Relaxed structures: ZnGeN2

Films of ZnGeN2 were cut with (010) or (100) faces. Each has the bulk's composition, and bare surfaces. The in-plane lattice was held at the bulk's, and all atoms relaxed.

The (010) surface of ZnGeN2 (Pna21), 9.7 Å film, relaxed in PBE (VASP):
24
Lattice="5.2491 0 0 0 5.5105 0 0 0 21.3069" pbc="T T F"
N 0.586 0.45 6.41
Zn 2.48 0.57 6.734
N 3.405 2.337 6.714
Ge 5.175 2.033 6.863
N 0.77 3.138 8.101
Zn 0.011 5.014 8.131
Ge 2.657 3.177 8.193
N 3.212 4.965 8.306
N 3.206 2.214 9.746
Ge 2.641 0.415 9.848
N 0.755 0.36 9.925
Zn 0.021 2.29 9.873
Zn 2.645 3.22 11.434
N 3.38 5.151 11.382
Ge 0.016 5.096 11.458
N 0.581 3.296 11.561
N 0.588 0.546 13.001
Ge 0.033 2.334 13.114
Zn 2.636 0.496 13.176
N 3.395 2.373 13.206
Ge 2.55 3.478 14.444
N 0.78 3.174 14.593
Zn 5.104 4.941 14.573
N 3.21 5.06 14.897
